Magnetic moments of Cs2Co3ZrF12 (R-3m)

The starting structure is that of Cs2Cu3ZrF12 (R-3m), with Cu replaced by Co.

Method
VASP relaxed the atoms and the lattice in PBE+U, with PBE PAW potentials (F, Co, Zr_sv, Cs_sv), a 520 eV cutoff, Gaussian smearing of 0.05 eV, U = 3.32 eV on Co d and 4×4×4 k-points along the computed cell's own vectors. r2SCAN was run once at that geometry, with no U, from the same starting spins. The spins are collinear and spin–orbit coupling is left out, so no moment has an orbital part. An atom's moment is the part within a sphere round it, so the atoms' moments needn't add up to the cell's. In a test, such moments on V to Ni lay typically 0.2 to 0.4 μB from measured ordered moments. In a test, a search of spin orders like the one below ended with antiparallel spins for three in four known antiferromagnets, and with parallel ones for seven in eight ferromagnets.

Computing times, on virtual CPUs of a shared Intel Xeon server
Method | k-points | Work | Runs | Total CPU time
PBE+U (VASP) | 4×4×4 | 1 cell of 18 atoms, relaxed | 5 | 14 h
r2SCAN (VASP) | 4×4×4 | 1 cell of 18 atoms, fixed geometry | 1 | 14 h
A total includes any relaxation, mostly from another method's geometry, and further runs for band edges, spin states, other properties or references, whose cells and meshes can differ.

The PBE+U formation energy is against the pure elements, each relaxed by the same method but with no U on Co. It includes the fitted corrections of Wang et al. (2021) that the Materials Project uses: −0.462 eV for each F and −1.638 eV for each Co. In a test on known compounds, such values lay typically 0.05 eV per atom from measured enthalpies, and over 0.18 in one case of ten. It doesn't show whether the crystal is stable against other compounds.

Structure
The crystal is trigonal (R-3m). Its 18-atom cell in POSCAR format:
Cs2Co3ZrF12
1.0
3.7597 2.1707 6.5359
-3.7597 2.1707 6.5359
0 -4.3413 6.5359
F Co Zr Cs
12 3 1 2
Direct
0.4286 0.4286 0.816
0.816 0.4286 0.4286
0.4286 0.816 0.4286
0.5714 0.184 0.5714
0.5714 0.5714 0.184
0.184 0.5714 0.5714
0.5777 0.1859 0.1859
0.1859 0.1859 0.5777
0.1859 0.5777 0.1859
0.8141 0.4223 0.8141
0.4223 0.8141 0.8141
0.8141 0.8141 0.4223
0 0.5 0.5
0.5 0 0.5
0.5 0.5 0
0.5 0.5 0.5
0.8981 0.8981 0.8981
0.1019 0.1019 0.1019

Spin moments in μB, in the same order of atoms:
PBE+U: −0.02 0.02 0.02 0.02 −0.02 0.02 0.00 0.06 0.00 0.00 0.00 0.06 2.79 2.79 −2.78 0.00 0.00 0.00
r2SCAN: −0.02 0.02 0.02 0.02 −0.02 0.02 0.00 0.07 0.00 0.00 0.00 0.07 2.76 2.76 −2.74 0.00 0.00 0.00

Results
Net spin moment of the 18-atom cell: PBE+U gives 3.00 μB, r2SCAN gives 3.00 μB
Formation energy: PBE+U gives −3.029 eV/atom
Volume: PBE+U gives 17.78 Å³ per atom

In PBE+U the state given has antiparallel spins that don't cancel, and a gap at the computed k-points. Its spins started with sizes of 4 μB on Co. The crystal was first relaxed from a start with parallel spins, and one other pattern of signs was then tried at that geometry. That lay 9 meV per atom of Co below the first state, so it was relaxed in its turn and is the one given. The first had parallel spins, with a net moment of 9.00 μB for this cell. So small a difference leaves the true order open. The relaxation kept the symmetry of the atoms and their starting spins. Any distortions of under 0.02 Å were then averaged out.